Magnetic moments of CsAgMnO3 (Cmcm)

The starting structure is that of CsNaTiO3 (Cmcm), with Ti replaced by Mn, and Na replaced by Ag.

VASP relaxed the atoms and the lattice in PBE+U, with PBE PAW potentials (O, Mn_pv, Ag, Cs_sv), a 520 eV cutoff, Gaussian smearing of 0.05 eV, U = 3.9 eV on Mn d and 4×4×4 k-points along the computed cell's own vectors. r2SCAN was run once at that geometry, with no U, from the same starting spins. The spins are collinear and spin–orbit coupling is left out, so no moment has an orbital part. An atom's moment is the part within a sphere round it, so the atoms' moments needn't add up to the cell's. In a test, such moments on V to Ni lay typically 0.2 to 0.4 μB from measured ordered moments. In a test, a search of spin orders like the one below ended with antiparallel spins for three in four known antiferromagnets, and with parallel ones for seven in eight ferromagnets.

Computing times, on virtual CPUs of a shared server
Method | k-points | Work | Runs | Total CPU time
PBE+U (VASP) | 4×4×4 | 1 cell of 12 atoms, relaxed | 7 | 3.9 h
r2SCAN (VASP) | 4×4×4 | 1 cell of 12 atoms, fixed geometry | 1 | 26 min
A total includes any relaxation, mostly from another method's geometry, and further runs for band edges, spin states, other properties or references, whose cells and meshes can differ.

A machine-learned potential finds that the relaxed structure, once disturbed, distorts and gains about 11 meV per atom or more. The PBE+U formation energy is against the pure elements, each relaxed by the same method but with no U on Mn. It includes the fitted corrections of Wang et al. (2021) that the Materials Project uses: −0.687 eV for each O and −1.668 eV for each Mn. In a test on known compounds, such values lay typically 0.05 eV per atom from measured enthalpies, and over 0.18 in one case of ten. It doesn't show whether the crystal is stable against other compounds.

Property | Method and value
Net spin moment of the 12-atom cell | PBE+U gives 6.00 μB, r2SCAN gives 6.00 μB
Formation energy | PBE+U gives −1.340 eV/atom
Volume | PBE+U gives 16.24 Å³ per atom

In PBE+U the state given has parallel spins, and a gap at the computed k-points. Its spins started with sizes of 5 μB on Mn. The crystal was first relaxed from a start with parallel spins, and two other patterns of signs were then tried at that geometry. The first state is the one given. The nearest other had antiparallel spins that cancel, and lay 5 meV per atom of Mn above it. So small a difference leaves the true order open. The relaxation kept the symmetry of the atoms and their starting spins. Any distortions of under 0.02 Å were then averaged out.

The crystal is orthorhombic (Cmcm). Its 12-atom cell in POSCAR format:
CsAgMnO3
1.0
3.0654 -5.6008 0
3.0654 5.6008 0
0 0 5.6757
O Mn Ag Cs
6 2 2 2
Direct
0.801 0.199 0.75
0.2051 0.2051 0.5
0.7949 0.7949 0
0.2051 0.2051 0
0.7949 0.7949 0.5
0.199 0.801 0.25
0.9601 0.0399 0.75
0.0399 0.9601 0.25
0.5818 0.4182 0.75
0.4182 0.5818 0.25
0.7315 0.2685 0.25
0.2685 0.7315 0.75

Spin moments in μB, in the same order of atoms:
PBE+U: −0.02 −0.09 −0.09 −0.09 −0.09 −0.02 3.15 3.15 −0.03 −0.03 0.00 0.00
r2SCAN: 0.09 −0.01 −0.01 −0.01 −0.01 0.09 2.83 2.83 0.00 0.00 0.00 0.00